Relaxed structures: W2Ti2C3Si

The amount of Nb in W2Ti2C3Si was varied, by putting it in place of one W atom (6-fold site) in cells of 48 and 16 atoms. In each cell the atoms and the lattice relaxed.

W2Ti2C3Si (P-3m1), relaxed in MS2 (GPAW):
{"group": "P-3m1", "cell": {"a": 3.058, "c": 22.538}, "sites": [["C", "1a", 0, 0, 0], ["C", "1b", 0, 0, 0.5], ["C", "2d", "1/3", "2/3", 0.6115], ["C", "2d", "1/3", "2/3", 0.887], ["Si", "2d", "1/3", "2/3", 0.2519], ["Ti", "2c", 0, 0, 0.1621], ["Ti", "2d", "1/3", "2/3", 0.4445], ["W", "2c", 0, 0, 0.3358], ["W", "2d", "1/3", "2/3", 0.059]]}

Nb substituting for W (6-fold site) in W2Ti2C3Si (P-3m1), 8.33% Nb, relaxed in r2SCAN (VASP):
{"group": "P31m", "cell": {"a": 5.333, "c": 22.491}, "sites": [["C", "1a", 0, 0, 0.1142], ["C", "1a", 0, 0, 0.388], ["C", "2b", "1/3", "2/3", 0.1141], ["C", "2b", "1/3", "2/3", 0.388], ["C", "3c", 0, 0.3333, 0.6118], ["C", "3c", 0, 0.3347, 0.8858], ["C", "3c", 0, 0.6606, 0.001], ["C", "3c", 0, 0.6666, 0.4999], ["Nb", "1a", 0, 0, 0.9434], ["Si", "1a", 0, 0, 0.7474], ["Si", "2b", "1/3", "2/3", 0.7477], ["Si", "3c", 0, 0.3334, 0.2522], ["Ti", "1a", 0, 0, 0.5553], ["Ti", "2b", "1/3", "2/3", 0.5552], ["Ti", "3c", 0, 0.3332, 0.4445], ["Ti", "3c", 0, 0.6668, 0.1634], ["Ti", "3c", 0, 0.669, 0.836], ["W", "2b", "1/3", "2/3", 0.9394], ["W", "3c", 0, 0.3341, 0.0598], ["W", "3c", 0, 0.6663, 0.6644], ["W", "3c", 0, 0.6668, 0.3354]]}

Nb substituting for W (6-fold site) in W2Ti2C3Si (P-3m1), 8.33% Nb, relaxed in PBEsol (VASP):
{"group": "P31m", "cell": {"a": 5.287, "c": 22.463}, "sites": [["C", "1a", 0, 0, 0.1146], ["C", "1a", 0, 0, 0.3889], ["C", "2b", "1/3", "2/3", 0.1139], ["C", "2b", "1/3", "2/3", 0.3889], ["C", "3c", 0, 0.3333, 0.6109], ["C", "3c", 0, 0.3345, 0.8858], ["C", "3c", 0, 0.6605, 0.0009], ["C", "3c", 0, 0.6667, 0.4999], ["Nb", "1a", 0, 0, 0.9432], ["Si", "1a", 0, 0, 0.7477], ["Si", "2b", "1/3", "2/3", 0.748], ["Si", "3c", 0, 0.3333, 0.2519], ["Ti", "1a", 0, 0, 0.555], ["Ti", "2b", "1/3", "2/3", 0.5549], ["Ti", "3c", 0, 0.3333, 0.4448], ["Ti", "3c", 0, 0.6665, 0.1629], ["Ti", "3c", 0, 0.6687, 0.8366], ["W", "2b", "1/3", "2/3", 0.9399], ["W", "3c", 0, 0.3315, 0.0595], ["W", "3c", 0, 0.6665, 0.6634], ["W", "3c", 0, 0.6667, 0.3364]]}

Nb substituting for W (6-fold site) in W2Ti2C3Si (P-3m1), 25% Nb, relaxed in r2SCAN (VASP):
16
Lattice="1.542 2.6708 0 1.542 -2.6708 0 0 0 -22.5548" pbc="T T T"
Nb 1.542 0.89 -21.246
C 1.542 -0.89 -19.947
Ti 0 0 -18.81
Si 1.542 0.89 -16.835
W 0 0 -14.962
C 1.542 -0.89 -13.783
Ti 1.542 0.89 -12.512
C 0 0 -11.267
Ti 1.542 -0.89 -10.022
C 1.542 0.89 -8.752
W 0 0 -7.574
Si 1.542 -0.89 -5.704
Ti 0 0 -3.709
C 1.542 0.89 -2.604
W 1.542 -0.89 -1.357
C 0 0 -0.078

Nb substituting for W (6-fold site) in W2Ti2C3Si (P-3m1), 25% Nb, relaxed in PBEsol (VASP):
16
Lattice="1.5289 2.6482 0 1.5289 -2.6482 0 0 0 -22.5147" pbc="T T T"
Nb 1.529 0.883 -21.211
C 1.529 -0.883 -19.914
Ti 0 0 -18.79
Si 1.529 0.883 -16.814
W 0 0 -14.917
C 1.529 -0.883 -13.741
Ti 1.529 0.883 -12.485
C 0 0 -11.25
Ti 1.529 -0.883 -10.013
C 1.529 0.883 -8.758
W 0 0 -7.584
Si 1.529 -0.883 -5.686
Ti 0 0 -3.685
C 1.529 0.883 -2.593
W 1.529 -0.883 -1.348
C 0 0 -0.071

Nb substituting for W (6-fold site) in W2Ti2C3Si (P-3m1), 25% Nb, relaxed in MS2 (GPAW):
16
Lattice="1.5331 2.6555 0 1.5331 -2.6555 0 0 0 -22.625" pbc="T T T"
Nb 1.533 0.885 -21.326
C 1.533 -0.885 -20.022
Ti 0 0 -18.886
Si 1.533 0.885 -16.887
W 0 0 -14.997
C 1.533 -0.885 -13.812
Ti 1.533 0.885 -12.551
C 0 0 -11.303
Ti 1.533 -0.885 -10.054
C 1.533 0.885 -8.793
W 0 0 -7.611
Si 1.533 -0.885 -5.721
Ti 0 0 -3.702
C 1.533 0.885 -2.597
W 1.533 -0.885 -1.35
C 0 0 -0.075
